Relaxed structures: In3N2As

Films of In3N2As with (100) faces were cut to different thicknesses. Each has the bulk's composition, and bare surfaces. Indices refer to the conventional cell of the ordered crystal (Imm2). The in-plane lattice was held at the bulk's, and all atoms relaxed.

In3N2As (Imm2), relaxed in PBEsol (GPAW):
{"group": "Imm2", "cell": {"a": 3.728, "b": 11.347, "c": 5.34}, "sites": [["As", "2b", 0, 0.5, 0.7581], ["In", "2a", 0, 0, 0.9254], ["In", "4d", 0, 0.3098, 0.0332], ["N", "4d", 0, 0.173, 0.7501]]}

The (100) surface of In3N2As (Imm2), 3.7 Å film, relaxed in PBEsol (GPAW):
12
Lattice="5.3398 0 0 0 11.3469 0 0 0 14.864" pbc="T T F"
As 3.77 0 5.506
In 2.859 2.037 6.835
In 2.859 9.309 6.835
N 3.787 3.876 6.94
N 3.787 7.471 6.94
In 0.291 0 7.308
In 2.961 5.673 7.556
N 1.118 1.797 7.924
N 1.118 9.55 7.924
In 0.189 3.636 8.029
In 0.189 7.711 8.029
As 1.1 5.673 9.357

The (100) surface of In3N2As (Imm2), 5.6 Å film, relaxed in PBEsol (GPAW):
18
Lattice="5.3398 0 0 0 11.3469 0 0 0 16.728" pbc="T T F"
As 4.053 0 5.959
N 3.896 3.711 6.563
N 3.896 7.636 6.563
In 3.253 5.673 6.67
In 2.664 2.04 6.753
In 2.664 9.307 6.753
In 0.015 0 8.364
N 1.191 1.862 8.364
In 5.135 3.527 8.364
As 1.211 5.673 8.364
In 5.135 7.82 8.364
N 1.191 9.485 8.364
In 2.664 2.04 9.975
In 2.664 9.307 9.975
In 3.253 5.673 10.058
N 3.896 3.711 10.165
N 3.896 7.636 10.165
As 4.053 0 10.768

The (100) surface of In3N2As (Imm2), 7.5 Å film, relaxed in PBEsol (GPAW):
24
Lattice="5.3398 0 0 0 11.3469 0 0 0 18.592" pbc="T T F"
As 4.028 0 5.822
N 3.918 3.727 6.65
N 3.918 7.62 6.65
In 2.73 2.025 6.814
In 3.246 5.673 6.786
In 2.73 9.322 6.814
In 0.17 0 8.09
N 1.226 1.903 8.335
N 1.226 9.444 8.335
In 5.139 3.538 8.391
As 1.238 5.673 8.412
In 5.139 7.809 8.391
As 3.908 0 10.18
In 2.469 2.136 10.201
In 2.469 9.211 10.201
N 3.896 3.77 10.257
N 3.896 7.577 10.257
In 2.84 5.673 10.502
In 0.576 0 11.806
In 0.06 3.648 11.778
In 0.06 7.699 11.778
N 1.249 1.947 11.942
N 1.249 9.4 11.942
As 1.358 5.673 12.77
